Relaxed structures: BaSrZrSnO6

In BaSrZrSnO6, every Zr atom was replaced by Ti or Hf. Each began in the structure of BaSrZrSnO6, and the atoms and the lattice relaxed within its symmetry.

BaSrTiSnO6 (F-43m), held on the lattice of BaSrZrSnO6, relaxed in PBEsol (VASP):
{"group": "F-43m", "cell": {"a": 8.258}, "sites": [["Ba", "4c", 0.25, 0.25, 0.25], ["O", "24f", 0, 0, 0.2565], ["Sn", "4a", 0, 0, 0], ["Sr", "4d", 0.25, 0.25, 0.75], ["Ti", "4b", 0, 0, 0.5]]}
